HfFe4Al8 (I4/mmm)

The starting structure is Materials Project mp-1104561.

VASP relaxed the atoms and the lattice in PBE, with PBE PAW potentials (Al, Fe_pv, Hf_pv), a 520 eV cutoff, Gaussian smearing of 0.1 eV and 6×6×6 k-points along the computed cell's own vectors. The spins are collinear and spin–orbit coupling is left out, so no moment has an orbital part. An atom's moment is the part within a sphere round it, so the atoms' moments needn't add up to the cell's. In a test, such moments on V to Ni lay typically 0.2 to 0.4 μB from measured ordered moments. In a test, a search of spin orders like the one below ended with antiparallel spins for three in four known antiferromagnets, and with parallel ones for seven in eight ferromagnets.

Computing times, on virtual CPUs of a shared server
Method | k-points | Work | Runs | Total CPU time
PBE (VASP) | 6×6×6 | 1 cell of 13 atoms, relaxed | 6 | 3.8 h
A total includes any relaxation, mostly from another method's geometry, and further runs for band edges, spin states, other properties or references, whose cells and meshes can differ.

The PBE formation energy is against the pure elements, each relaxed by the same method, and has no fitted corrections. In a test on known compounds, such values lay typically 0.05 eV per atom from measured enthalpies, and over 0.18 in one case of ten. It doesn't show whether the crystal is stable against other compounds.

The crystal is tetragonal (I4/mmm). Its 13-atom cell in JSON:
{"lattice_angstrom": [[-4.2833, 4.2833, 2.4854], [4.2833, -4.2833, 2.4854], [4.2833, 4.2833, -2.4854]], "species": ["Al", "Al", "Al", "Al", "Al", "Al", "Al", "Al", "Fe", "Fe", "Fe", "Fe", "Hf"], "fractional": [[0.3379, 0.0, 0.3379], [0.6621, 0.0, 0.6621], [0.0, 0.6621, 0.6621], [0.0, 0.3379, 0.3379], [0.2835, 0.5, 0.7835], [0.7165, 0.5, 0.2165], [0.5, 0.7165, 0.2165], [0.5, 0.2835, 0.7835], [0.0, 0.0, 0.5], [0.5, 0.5, 0.5], [0.0, 0.5, 0.0], [0.5, 0.0, 0.0], [0.0, 0.0, 0.0]]}

Spin moments in μB, in the same order of atoms:
PBE: −0.02 −0.02 −0.02 −0.02 −0.02 −0.02 −0.02 −0.02 1.32 1.32 1.32 1.32 −0.14

Property | Method and value
Net spin moment of the 13-atom cell | PBE gives 4.68 μB
Formation energy | PBE gives −0.407 eV/atom
Volume | PBE gives 14.03 Å³ per atom

In PBE the state given has parallel spins, and no gap or one of under 0.1 eV. Its spins started with sizes of 3 μB on Fe. The crystal was first relaxed from a start with parallel spins, and two other patterns of signs were then tried at that geometry. The first state is the one given. The nearest other had antiparallel spins that cancel, and lay 5 meV per atom of Fe above it. So small a difference leaves the true order open. The relaxation kept the symmetry of the atoms and their starting spins. Any distortions of under 0.02 Å were then averaged out.